Relaxed structures: SnGeSi14

In SnGeSi14, every Ge atom was replaced by C or Pb. Each began in the structure of SnGeSi14, and the atoms and the lattice relaxed within its symmetry.

SnPbSi14 (P-42m), held on the lattice of SnGeSi14, relaxed in PBEsol:
{"group": "P-42m", "cell": {"a": 5.513, "c": 11.022}, "sites": [["Pb", "1a", 0, 0, 0], ["Si", "1b", 0.5, 0.5, 0.5], ["Si", "1d", 0.5, 0.5, 0], ["Si", "4m", 0, 0.5, 0.2511], ["Si", "4n", 0.2617, 0.2617, 0.3695], ["Si", "4n", 0.2661, 0.2661, 0.8666], ["Sn", "1c", 0, 0, 0.5]]}
